Computed properties of SrCdF4 (Cmc21)

This crystal was built from BaMgF4 (Cmc21) by replacing Mg by Cd, then replacing Ba by Sr.

Method
We optimised the atoms and lattice with plane-wave r2SCAN in our DFT code, keeping the symmetry. We then ran the hybrid HSE06 (Quantum ESPRESSO) on the result. For comparison we relaxed it with PBEsol (our DFT code).

Computing times, on virtual CPUs of a shared Intel Xeon server
Method | k-points | One run
r2SCAN (our DFT code) | 6×6×4 | 4.5 min on 1 CPU
PBEsol (our DFT code) | 6×6×4 | 2.7 min on 1 CPU
HSE06 (Quantum ESPRESSO) | 3×3×2 | not given
DD-r2SCANH (VASP) | 3×3×2 | not given
HSE06+BSE (VASP) | 5×5×4 | not given
One run is the wall time to compute the 12-atom cell from scratch, at fixed geometry with those k-points, plus any analysis of its bands, orbitals and charges, which differs between methods. One run of DD-r2SCANH (VASP) leaves out the run for its permittivity. The time of a method with +BSE in its name includes its semilocal bands and screening, but not the run whose gap it borrows.

A machine-learned potential finds that this structure, once disturbed, distorts and gains at least 31 meV per atom. The HSE06 k-mesh misses a band edge, which was reached by a step of 0.21 eV along the r2SCAN bands.

Structure
Orthorhombic, Cmc21 (No. 36), with a = 4.249 Å, b = 16.135 Å, c = 5.524 Å
F 4a (0, 0.1040, 0.054), 4a (0, 0.7035, 0.238), 4a (0, 0.3180, 0.234), 4a (0, 0.5476, 0.417)
Cd 4a (0, 0.5824, 0.012)
Sr 4a (0, 0.1800, 0.465)

Stability
At 0 K, r2SCAN finds no imaginary vibration at the zone centre, though PBEsol finds it unstable against strain.

Properties
Band gap (eV): r2SCAN gives 4.51, HSE06 gives 5.69, PBEsol gives 3.84
Formation energy (eV/atom): r2SCAN gives −3.284, PBEsol gives −2.988
Volume per atom (Å³): r2SCAN gives 15.78, PBEsol gives 15.78
Harmonic-mean electron mass (m_e): r2SCAN gives 0.607, PBEsol gives 0.577
Long-wavelength refractive index: r2SCAN gives 1.51, PBEsol gives 1.56

In r2SCAN the gap is indirect; the valence edge is mainly F p and Cd d. The hybrid DD-r2SCANH in the program VASP disagrees on the band gap, giving 8.93 eV. Excitons were added by the Bethe-Salpeter equation (HSE06+BSE, in VASP), on PBEsol bands moved rigidly to the gap of HSE06. In tests, such excitons' binding energies lay up to 35% above those of published calculations. The ions are held still. In a polar crystal their screening weakens the real binding, at times severalfold if it is well under 1 eV. The equation's k-mesh and limited bands can put its refractive index 5% off, or 10% near the absorption edge. HSE06's gap is often 1 to 3 eV too narrow in a wide-gap crystal, and about 1 eV in a thin film, which puts the excitons too low by as much, and an index up to 15% too high. In HSE06+BSE, the lowest direct exciton's binding energy is 1.28 eV, the lowest bright exciton's energy is 4.75 eV and the mean refractive index at 589 nm is 1.58. The binding energy counts from the smallest direct gap, and that exciton is bright.

Experiment
A sample of this composition has been made, with a cell that fits Fm-3m (Novikov et al., 2020).